Relaxed structures: BaCaMg

Biaxial strain was applied to BaCaMg in the (110) plane. Positive strain is tensile. Indices refer to the conventional cell of the ordered crystal (I4mm). The atoms and the rest of the lattice relaxed, so that the only stress is the imposed one.

BaCaMg (I4mm), relaxed in LDA (VASP):
{"group": "I4mm", "cell": {"a": 4.034, "c": 13.835}, "sites": [["Ba", "2a", 0, 0, 0.0002], ["Ca", "2a", 0, 0, 0.7121], ["Mg", "2a", 0, 0, 0.3366]]}

BaCaMg (I4mm), relaxed in r2SCAN+D3(BJ)-ATM (our DFT code):
{"group": "I4mm", "cell": {"a": 4.15, "c": 14.401}, "sites": [["Ba", "2a", 0, 0, 0.9988], ["Ca", "2a", 0, 0, 0.7148], ["Mg", "2a", 0, 0, 0.3353]]}

BaCaMg (I4mm), relaxed in MS1 (VASP):
{"group": "I4mm", "cell": {"a": 4.189, "c": 14.617}, "sites": [["Ba", "2a", 0, 0, 0.9968], ["Ca", "2a", 0, 0, 0.7149], ["Mg", "2a", 0, 0, 0.3372]]}

BaCaMg (I4mm), relaxed in HSE06 (our DFT code):
{"group": "I4mm", "cell": {"a": 4.28, "c": 14.073}, "sites": [["Ba", "2a", 0, 0, 0.999], ["Ca", "2a", 0, 0, 0.7153], ["Mg", "2a", 0, 0, 0.3346]]}

BaCaMg (I4mm), relaxed in WC (SIESTA) (doubtful: it relaxed to a cell whose proportions differ from the given one's by over 8%):
{"group": "I4mm", "cell": {"a": 4.153, "c": 13.257}, "sites": [["Ba", "2a", 0, 0, 0.0019], ["Ca", "2a", 0, 0, 0.7087], ["Mg", "2a", 0, 0, 0.3383]]}

BaCaMg (I4mm), -1% biaxial strain in the (110) plane, relaxed in r2SCAN (our DFT code):
{"group": "Fmm2", "cell": {"a": 5.856, "b": 5.937, "c": 14.351}, "sites": [["Ba", "4a", 0, 0, 0.9989], ["Ca", "4a", 0, 0, 0.7149], ["Mg", "4a", 0, 0, 0.3351]]}

BaCaMg (I4mm), -1% biaxial strain in the (110) plane, relaxed in PBEsol (our DFT code):
{"group": "Fmm2", "cell": {"a": 5.754, "b": 5.835, "c": 13.937}, "sites": [["Ba", "4a", 0, 0, 0.0001], ["Ca", "4a", 0, 0, 0.7121], ["Mg", "4a", 0, 0, 0.3367]]}

BaCaMg (I4mm), -1% biaxial strain in the (110) plane, relaxed in LDA (VASP):
{"group": "Fmm2", "cell": {"a": 5.648, "b": 5.728, "c": 13.698}, "sites": [["Ba", "4a", 0, 0, 0.0006], ["Ca", "4a", 0, 0, 0.7118], ["Mg", "4a", 0, 0, 0.3365]]}

BaCaMg (I4mm), -1% biaxial strain in the (110) plane, relaxed in r2SCAN+D3(BJ)-ATM (our DFT code):
{"group": "Fmm2", "cell": {"a": 5.811, "b": 5.89, "c": 14.258}, "sites": [["Ba", "4a", 0, 0, 0.9992], ["Ca", "4a", 0, 0, 0.7145], ["Mg", "4a", 0, 0, 0.3352]]}

BaCaMg (I4mm), -1% biaxial strain in the (110) plane, relaxed in MS1 (VASP):
{"group": "Fmm2", "cell": {"a": 5.866, "b": 5.945, "c": 14.466}, "sites": [["Ba", "4a", 0, 0, 0.9974], ["Ca", "4a", 0, 0, 0.7144], ["Mg", "4a", 0, 0, 0.3371]]}

BaCaMg (I4mm), -1% biaxial strain in the (110) plane, relaxed in HSE06 (our DFT code):
{"group": "Fmm2", "cell": {"a": 5.991, "b": 6.078, "c": 13.932}, "sites": [["Ba", "4a", 0, 0, 0.9995], ["Ca", "4a", 0, 0, 0.715], ["Mg", "4a", 0, 0, 0.3344]]}

BaCaMg (I4mm), -1% biaxial strain in the (110) plane, relaxed in WC (SIESTA) (doubtful: it relaxed to a cell whose proportions differ from the given one's by over 8%):
{"group": "Fmm2", "cell": {"a": 5.816, "b": 5.905, "c": 13.121}, "sites": [["Ba", "4a", 0, 0, 0.0022], ["Ca", "4a", 0, 0, 0.7087], ["Mg", "4a", 0, 0, 0.3381]]}

BaCaMg (I4mm), +1% biaxial strain in the (110) plane, relaxed in r2SCAN (our DFT code):
{"group": "Fmm2", "cell": {"a": 5.892, "b": 5.974, "c": 14.641}, "sites": [["Ba", "4a", 0, 0, 0.002], ["Ca", "4a", 0, 0, 0.2846], ["Mg", "4a", 0, 0, 0.6645]]}

BaCaMg (I4mm), +1% biaxial strain in the (110) plane, relaxed in PBEsol (our DFT code):
{"group": "Fmm2", "cell": {"a": 5.788, "b": 5.87, "c": 14.218}, "sites": [["Ba", "4a", 0, 0, 0.0007], ["Ca", "4a", 0, 0, 0.2873], ["Mg", "4a", 0, 0, 0.663]]}

BaCaMg (I4mm), +1% biaxial strain in the (110) plane, relaxed in LDA (VASP):
{"group": "Fmm2", "cell": {"a": 5.681, "b": 5.762, "c": 13.975}, "sites": [["Ba", "4a", 0, 0, 0.0002], ["Ca", "4a", 0, 0, 0.2876], ["Mg", "4a", 0, 0, 0.6633]]}

BaCaMg (I4mm), +1% biaxial strain in the (110) plane, relaxed in r2SCAN+D3(BJ)-ATM (our DFT code):
{"group": "Fmm2", "cell": {"a": 5.847, "b": 5.928, "c": 14.546}, "sites": [["Ba", "4a", 0, 0, 0.0016], ["Ca", "4a", 0, 0, 0.285], ["Mg", "4a", 0, 0, 0.6645]]}

BaCaMg (I4mm), +1% biaxial strain in the (110) plane, relaxed in MS1 (VASP):
{"group": "Fmm2", "cell": {"a": 5.903, "b": 5.984, "c": 14.758}, "sites": [["Ba", "4a", 0, 0, 0.0037], ["Ca", "4a", 0, 0, 0.2848], ["Mg", "4a", 0, 0, 0.6626]]}

BaCaMg (I4mm), +1% biaxial strain in the (110) plane, relaxed in HSE06 (our DFT code):
{"group": "Fmm2", "cell": {"a": 6.025, "b": 6.112, "c": 14.213}, "sites": [["Ba", "4a", 0, 0, 0.0015], ["Ca", "4a", 0, 0, 0.2844], ["Mg", "4a", 0, 0, 0.6652]]}

BaCaMg (I4mm), +1% biaxial strain in the (110) plane, relaxed in WC (SIESTA) (doubtful: it relaxed to a cell whose proportions differ from the given one's by over 8%):
{"group": "Fmm2", "cell": {"a": 5.844, "b": 5.934, "c": 13.386}, "sites": [["Ba", "4a", 0, 0, 0.9984], ["Ca", "4a", 0, 0, 0.2912], ["Mg", "4a", 0, 0, 0.6615]]}

BaCaMg (I4mm), +2% biaxial strain in the (110) plane, relaxed in r2SCAN (our DFT code):
{"group": "Fmm2", "cell": {"a": 5.868, "b": 6.033, "c": 14.786}, "sites": [["Ba", "4a", 0, 0, 0.0024], ["Ca", "4a", 0, 0, 0.2844], ["Mg", "4a", 0, 0, 0.6643]]}

BaCaMg (I4mm), +2% biaxial strain in the (110) plane, relaxed in PBEsol (our DFT code):
{"group": "Fmm2", "cell": {"a": 5.762, "b": 5.928, "c": 14.359}, "sites": [["Ba", "4a", 0, 0, 0.0011], ["Ca", "4a", 0, 0, 0.2871], ["Mg", "4a", 0, 0, 0.6629]]}

BaCaMg (I4mm), +2% biaxial strain in the (110) plane, relaxed in LDA (VASP):
{"group": "Fmm2", "cell": {"a": 5.655, "b": 5.819, "c": 14.113}, "sites": [["Ba", "4a", 0, 0, 0.0005], ["Ca", "4a", 0, 0, 0.2874], ["Mg", "4a", 0, 0, 0.6631]]}

BaCaMg (I4mm), +2% biaxial strain in the (110) plane, relaxed in r2SCAN+D3(BJ)-ATM (our DFT code):
{"group": "Fmm2", "cell": {"a": 5.824, "b": 5.987, "c": 14.69}, "sites": [["Ba", "4a", 0, 0, 0.0021], ["Ca", "4a", 0, 0, 0.2848], ["Mg", "4a", 0, 0, 0.6643]]}

BaCaMg (I4mm), +2% biaxial strain in the (110) plane, relaxed in MS1 (VASP):
{"group": "Fmm2", "cell": {"a": 5.881, "b": 6.043, "c": 14.904}, "sites": [["Ba", "4a", 0, 0, 0.0042], ["Ca", "4a", 0, 0, 0.2847], ["Mg", "4a", 0, 0, 0.6622]]}

BaCaMg (I4mm), +2% biaxial strain in the (110) plane, relaxed in HSE06 (our DFT code):
{"group": "Fmm2", "cell": {"a": 5.996, "b": 6.172, "c": 14.354}, "sites": [["Ba", "4a", 0, 0, 0.002], ["Ca", "4a", 0, 0, 0.2842], ["Mg", "4a", 0, 0, 0.665]]}

BaCaMg (I4mm), +2% biaxial strain in the (110) plane, relaxed in WC (SIESTA) (doubtful: it relaxed to a cell whose proportions differ from the given one's by over 8%):
{"group": "Fmm2", "cell": {"a": 5.811, "b": 5.993, "c": 13.518}, "sites": [["Ba", "4a", 0, 0, 0.9987], ["Ca", "4a", 0, 0, 0.2912], ["Mg", "4a", 0, 0, 0.6612]]}

BaCaMg (I4mm), +2% biaxial strain in the (110) plane, other dimensions held, relaxed in r2SCAN (our DFT code):
{"group": "Fmm2", "cell": {"a": 5.915, "b": 6.033, "c": 14.786}, "sites": [["Ba", "4a", 0, 0, 0.0025], ["Ca", "4a", 0, 0, 0.2842], ["Mg", "4a", 0, 0, 0.6644]]}

BaCaMg (I4mm), +2% biaxial strain in the (110) plane, other dimensions held, relaxed in PBEsol (our DFT code):
{"group": "Fmm2", "cell": {"a": 5.812, "b": 5.928, "c": 14.359}, "sites": [["Ba", "4a", 0, 0, 0.0012], ["Ca", "4a", 0, 0, 0.2869], ["Mg", "4a", 0, 0, 0.663]]}

BaCaMg (I4mm), +2% biaxial strain in the (110) plane, other dimensions held, relaxed in LDA (VASP):
{"group": "Fmm2", "cell": {"a": 5.705, "b": 5.819, "c": 14.113}, "sites": [["Ba", "4a", 0, 0, 0.0006], ["Ca", "4a", 0, 0, 0.2872], ["Mg", "4a", 0, 0, 0.6633]]}

BaCaMg (I4mm), +2% biaxial strain in the (110) plane, other dimensions held, relaxed in r2SCAN+D3(BJ)-ATM (our DFT code):
{"group": "Fmm2", "cell": {"a": 5.87, "b": 5.987, "c": 14.69}, "sites": [["Ba", "4a", 0, 0, 0.0021], ["Ca", "4a", 0, 0, 0.2846], ["Mg", "4a", 0, 0, 0.6644]]}

BaCaMg (I4mm), +2% biaxial strain in the (110) plane, other dimensions held, relaxed in MS1 (VASP):
{"group": "Fmm2", "cell": {"a": 5.925, "b": 6.043, "c": 14.904}, "sites": [["Ba", "4a", 0, 0, 0.0042], ["Ca", "4a", 0, 0, 0.2847], ["Mg", "4a", 0, 0, 0.6622]]}

BaCaMg (I4mm), +2% biaxial strain in the (110) plane, other dimensions held, relaxed in HSE06 (our DFT code):
{"group": "Fmm2", "cell": {"a": 6.051, "b": 6.172, "c": 14.354}, "sites": [["Ba", "4a", 0, 0, 0.002], ["Ca", "4a", 0, 0, 0.284], ["Mg", "4a", 0, 0, 0.6651]]}

BaCaMg (I4mm), +2% biaxial strain in the (110) plane, other dimensions held, relaxed in WC (SIESTA) (doubtful: it relaxed to a cell whose proportions differ from the given one's by over 8%):
{"group": "Fmm2", "cell": {"a": 5.875, "b": 5.993, "c": 13.518}, "sites": [["Ba", "4a", 0, 0, 0.9987], ["Ca", "4a", 0, 0, 0.2913], ["Mg", "4a", 0, 0, 0.6611]]}
